Relaxed structures: Ta3Mo3N4

A uniaxial stress strained Ta3Mo3N4 along [110]. Positive strain is tensile. The atoms and the rest of the lattice relaxed, so that the only stress is the imposed one.

Ta3Mo3N4 (P4mm), relaxed in PBE:
{"group": "P4mm", "cell": {"a": 3.044, "c": 12.653}, "sites": [["Mo", "1a", 0, 0, 0.0045], ["Mo", "1b", 0.5, 0.5, 0.1472], ["Mo", "1b", 0.5, 0.5, 0.4995], ["N", "1a", 0, 0, 0.1732], ["N", "1a", 0, 0, 0.8263], ["N", "1b", 0.5, 0.5, 0.323], ["N", "1b", 0.5, 0.5, 0.6759], ["Ta", "1a", 0, 0, 0.3514], ["Ta", "1a", 0, 0, 0.6464], ["Ta", "1b", 0.5, 0.5, 0.8527]]}

Ta3Mo3N4 (P4mm), -0.5% uniaxial strain along [110], relaxed in PBE:
{"group": "Cmm2", "cell": {"a": 4.283, "b": 4.308, "c": 12.672}, "sites": [["Mo", "2a", 0, 0, 0.9955], ["Mo", "2b", 0, 0.5, 0.5005], ["Mo", "2b", 0, 0.5, 0.8528], ["N", "2a", 0, 0, 0.1737], ["N", "2a", 0, 0, 0.8269], ["N", "2b", 0, 0.5, 0.3241], ["N", "2b", 0, 0.5, 0.6771], ["Ta", "2a", 0, 0, 0.3537], ["Ta", "2a", 0, 0, 0.6486], ["Ta", "2b", 0, 0.5, 0.1473]]}

Ta3Mo3N4 (P4mm), -0.5% uniaxial strain along [110], relaxed in r2SCAN:
{"group": "Cmm2", "cell": {"a": 4.261, "b": 4.286, "c": 12.645}, "sites": [["Mo", "2a", 0, 0, 0.9955], ["Mo", "2b", 0, 0.5, 0.5005], ["Mo", "2b", 0, 0.5, 0.8536], ["N", "2a", 0, 0, 0.1743], ["N", "2a", 0, 0, 0.8262], ["N", "2b", 0, 0.5, 0.3232], ["N", "2b", 0, 0.5, 0.6777], ["Ta", "2a", 0, 0, 0.3549], ["Ta", "2a", 0, 0, 0.6474], ["Ta", "2b", 0, 0.5, 0.1467]]}

Ta3Mo3N4 (P4mm), +0.5% uniaxial strain along [110], relaxed in PBE:
{"group": "Cmm2", "cell": {"a": 4.301, "b": 4.326, "c": 12.634}, "sites": [["Mo", "2a", 0, 0, 0.0045], ["Mo", "2b", 0, 0.5, 0.1472], ["Mo", "2b", 0, 0.5, 0.4995], ["N", "2a", 0, 0, 0.1732], ["N", "2a", 0, 0, 0.8263], ["N", "2b", 0, 0.5, 0.323], ["N", "2b", 0, 0.5, 0.6759], ["Ta", "2a", 0, 0, 0.3513], ["Ta", "2a", 0, 0, 0.6464], ["Ta", "2b", 0, 0.5, 0.8526]]}

Ta3Mo3N4 (P4mm), +0.5% uniaxial strain along [110], relaxed in r2SCAN:
{"group": "Cmm2", "cell": {"a": 4.279, "b": 4.304, "c": 12.608}, "sites": [["Mo", "2a", 0, 0, 0.0044], ["Mo", "2b", 0, 0.5, 0.1464], ["Mo", "2b", 0, 0.5, 0.4995], ["N", "2a", 0, 0, 0.1739], ["N", "2a", 0, 0, 0.8257], ["N", "2b", 0, 0.5, 0.3223], ["N", "2b", 0, 0.5, 0.6767], ["Ta", "2a", 0, 0, 0.3526], ["Ta", "2a", 0, 0, 0.6452], ["Ta", "2b", 0, 0.5, 0.8532]]}

Ta3Mo3N4 (P4mm), +1% uniaxial strain along [110], relaxed in PBE:
{"group": "Cmm2", "cell": {"a": 4.298, "b": 4.348, "c": 12.615}, "sites": [["Mo", "2a", 0, 0, 0.0045], ["Mo", "2b", 0, 0.5, 0.1471], ["Mo", "2b", 0, 0.5, 0.4995], ["N", "2a", 0, 0, 0.1733], ["N", "2a", 0, 0, 0.8263], ["N", "2b", 0, 0.5, 0.323], ["N", "2b", 0, 0.5, 0.6759], ["Ta", "2a", 0, 0, 0.3513], ["Ta", "2a", 0, 0, 0.6465], ["Ta", "2b", 0, 0.5, 0.8526]]}

Ta3Mo3N4 (P4mm), +1% uniaxial strain along [110], relaxed in r2SCAN:
{"group": "Cmm2", "cell": {"a": 4.276, "b": 4.325, "c": 12.59}, "sites": [["Mo", "2a", 0, 0, 0.0044], ["Mo", "2b", 0, 0.5, 0.1464], ["Mo", "2b", 0, 0.5, 0.4996], ["N", "2a", 0, 0, 0.174], ["N", "2a", 0, 0, 0.8257], ["N", "2b", 0, 0.5, 0.3223], ["N", "2b", 0, 0.5, 0.6767], ["Ta", "2a", 0, 0, 0.3526], ["Ta", "2a", 0, 0, 0.6452], ["Ta", "2b", 0, 0.5, 0.8532]]}

Ta3Mo3N4 (P4mm), +1% uniaxial strain along [110], other dimensions held, relaxed in PBE:
{"group": "Cmm2", "cell": {"a": 4.305, "b": 4.348, "c": 12.653}, "sites": [["Mo", "2a", 0, 0, 0.0045], ["Mo", "2b", 0, 0.5, 0.1472], ["Mo", "2b", 0, 0.5, 0.4995], ["N", "2a", 0, 0, 0.1731], ["N", "2a", 0, 0, 0.8264], ["N", "2b", 0, 0.5, 0.3231], ["N", "2b", 0, 0.5, 0.6759], ["Ta", "2a", 0, 0, 0.3512], ["Ta", "2a", 0, 0, 0.6465], ["Ta", "2b", 0, 0.5, 0.8526]]}

Ta3Mo3N4 (P4mm), +1% uniaxial strain along [110], other dimensions held, relaxed in r2SCAN:
{"group": "Cmm2", "cell": {"a": 4.282, "b": 4.325, "c": 12.626}, "sites": [["Mo", "2a", 0, 0, 0.0044], ["Mo", "2b", 0, 0.5, 0.1464], ["Mo", "2b", 0, 0.5, 0.4996], ["N", "2a", 0, 0, 0.1738], ["N", "2a", 0, 0, 0.8257], ["N", "2b", 0, 0.5, 0.3224], ["N", "2b", 0, 0.5, 0.6767], ["Ta", "2a", 0, 0, 0.3526], ["Ta", "2a", 0, 0, 0.6452], ["Ta", "2b", 0, 0.5, 0.8532]]}
